Relaxed structures: HfTi2N3

Films of HfTi2N3 with (110) faces were cut to different thicknesses. Each has the bulk's composition, and bare surfaces. Indices refer to the conventional cell of the ordered crystal (I4/mmm). On the cubic axes of the simpler crystal in which Ti and Hf aren't told apart, (110) is of the type {100}. The in-plane lattice was held at the bulk's, and all atoms relaxed.

The (110) surface of HfTi2N3 (I4/mmm), 4.3 Å film, relaxed in PBEsol (Quantum ESPRESSO):
12
Lattice="4.3269 0 0 -2.1635 6.4938 0 0 0 15.1626" pbc="T T F"
N 2.163 2.193 6.448
N 0 4.301 6.448
N 0 0 6.542
Hf 2.163 0 6.51
Ti 0 2.251 6.636
Ti 2.163 4.243 6.636
Ti 2.163 2.251 8.527
Ti 0 4.243 8.527
N 2.163 0 8.62
Hf 0 0 8.653
N 0 2.193 8.715
N 2.163 4.301 8.715

The (110) surface of HfTi2N3 (I4/mmm), 6.5 Å film, relaxed in PBEsol (Quantum ESPRESSO):
18
Lattice="4.3269 0 0 -2.1635 6.4938 0 0 0 17.3252" pbc="T T F"
N 0 0 6.39
Hf 2.163 0 6.544
N 2.163 2.198 6.467
N 0 4.296 6.467
Ti 0 2.244 6.685
Ti 2.163 4.25 6.685
Hf 0 0 8.663
N 2.163 0 8.663
N 0 2.18 8.663
Ti 2.163 2.236 8.663
Ti 0 4.258 8.663
N 2.163 4.314 8.663
Ti 0 2.244 10.64
Ti 2.163 4.25 10.64
Hf 2.163 0 10.781
N 0 0 10.935
N 2.163 2.198 10.859
N 0 4.296 10.859

The (110) surface of HfTi2N3 (I4/mmm), 8.7 Å film, relaxed in PBEsol (Quantum ESPRESSO):
24
Lattice="4.3269 0 0 -2.1635 6.4938 0 0 0 19.4878" pbc="T T F"
N 0 0 6.414
Hf 2.163 0 6.52
N 2.163 2.199 6.506
N 0 4.294 6.506
Ti 0 2.249 6.686
Ti 2.163 4.245 6.686
N 2.163 0 8.594
Hf 0 0 8.676
N 0 2.182 8.671
Ti 2.163 2.247 8.709
Ti 0 4.247 8.709
N 2.163 4.312 8.671
Hf 2.163 0 10.812
Ti 0 2.247 10.778
N 2.163 2.182 10.817
Ti 2.163 4.247 10.778
N 0 4.312 10.817
N 0 0 10.894
Ti 2.163 2.249 12.802
Ti 0 4.245 12.802
Hf 0 0 12.968
N 0 2.199 12.982
N 2.163 4.294 12.982
N 2.163 0 13.074
